Relaxed structures: Fe2AlB2

In Fe2AlB2, every Al atom was replaced by Ga or In. Each began in the structure of Fe2AlB2, and the atoms and the lattice relaxed within its symmetry.

Fe2AlB2 (Cmmm), spin-polarized, relaxed in rMS-RPBEl (VASP):
{"group": "Cmmm", "cell": {"a": 2.908, "b": 11.01, "c": 2.864}, "sites": [["Al", "2c", 0, 0.5, 0.5], ["B", "4j", 0, 0.2943, 0.5], ["Fe", "4i", 0, 0.147, 0]]}

Fe2GaB2 (Cmmm), spin-polarized, relaxed in rMS-RPBEl (VASP):
{"group": "Cmmm", "cell": {"a": 2.926, "b": 10.975, "c": 2.883}, "sites": [["B", "4j", 0, 0.2929, 0.5], ["Fe", "4i", 0, 0.1474, 0], ["Ga", "2c", 0, 0.5, 0.5]]}

Fe2GaB2 (Cmmm), spin-polarized, relaxed in HSE06 (our DFT code):
{"group": "Cmmm", "cell": {"a": 2.921, "b": 10.953, "c": 2.882}, "sites": [["B", "4j", 0, 0.2929, 0.5], ["Fe", "4i", 0, 0.1484, 0], ["Ga", "2c", 0, 0.5, 0.5]]}

Fe2InB2 (Cmmm), spin-polarized, not the ground state, relaxed in PBEsol (our DFT code):
{"group": "Cmmm", "cell": {"a": 2.917, "b": 12.186, "c": 2.847}, "sites": [["B", "4j", 0, 0.2888, 0.5], ["Fe", "4i", 0, 0.1613, 0], ["In", "2c", 0, 0.5, 0.5]]}

Fe2InB2 (Cmmm), spin-polarized, not the ground state, relaxed in rMS-RPBEl (VASP):
{"group": "Cmmm", "cell": {"a": 2.954, "b": 12.165, "c": 2.899}, "sites": [["B", "4j", 0, 0.2882, 0.5], ["Fe", "4i", 0, 0.1596, 0], ["In", "2c", 0, 0.5, 0.5]]}

Fe2InB2 (Cmmm), spin-polarized, not the ground state, relaxed in HSE06 (our DFT code):
{"group": "Cmmm", "cell": {"a": 3.0, "b": 11.905, "c": 2.96}, "sites": [["B", "4j", 0, 0.2878, 0.5], ["Fe", "4i", 0, 0.1596, 0], ["In", "2c", 0, 0.5, 0.5]]}

Fe2InB2 (Cmmm), held on the lattice of Fe2AlB2, spin-polarized, relaxed in r2SCAN (our DFT code):
{"group": "Cmmm", "cell": {"a": 2.891, "b": 10.943, "c": 2.863}, "sites": [["B", "4j", 0, 0.29, 0.5], ["Fe", "4i", 0, 0.1546, 0], ["In", "2c", 0, 0.5, 0.5]]}

Fe2InB2 (Cmmm), held on the lattice of Fe2AlB2, spin-polarized, relaxed in PBEsol (our DFT code):
{"group": "Cmmm", "cell": {"a": 2.891, "b": 10.997, "c": 2.791}, "sites": [["B", "4j", 0, 0.2909, 0.5], ["Fe", "4i", 0, 0.1572, 0], ["In", "2c", 0, 0.5, 0.5]]}

Fe2InB2 (Cmmm), held on the lattice of Fe2AlB2, spin-polarized, relaxed in rMS-RPBEl (VASP):
{"group": "Cmmm", "cell": {"a": 2.908, "b": 11.011, "c": 2.863}, "sites": [["B", "4j", 0, 0.2901, 0.5], ["Fe", "4i", 0, 0.1548, 0], ["In", "2c", 0, 0.5, 0.5]]}

Fe2InB2 (Cmmm), held on the lattice of Fe2AlB2, spin-polarized, relaxed in HSE06 (our DFT code):
{"group": "Cmmm", "cell": {"a": 2.899, "b": 10.921, "c": 2.859}, "sites": [["B", "4j", 0, 0.2901, 0.5], ["Fe", "4i", 0, 0.1541, 0], ["In", "2c", 0, 0.5, 0.5]]}
